Relaxed structures: YCuO2

Superlattices of YCuO2 and InCuO2 were built with (0001) interfaces. Each has n planes of Y and then n of In, and n was varied. Each stands free: its atoms and lattice relaxed, so the two kinds of layer share one in-plane lattice. The two pure crystals are given unstrained, in the same structure.

YInCu2O4 (P-3m1), 1 + 1 superlattice, relaxed in PBEsol (VASP):
{"group": "P-3m1", "cell": {"a": 3.42, "c": 11.391}, "sites": [["Cu", "2d", "1/3", "2/3", 0.7519], ["In", "1a", 0, 0, 0], ["O", "2d", "1/3", "2/3", 0.5932], ["O", "2d", "1/3", "2/3", 0.9117], ["Y", "1b", 0, 0, 0.5]]}
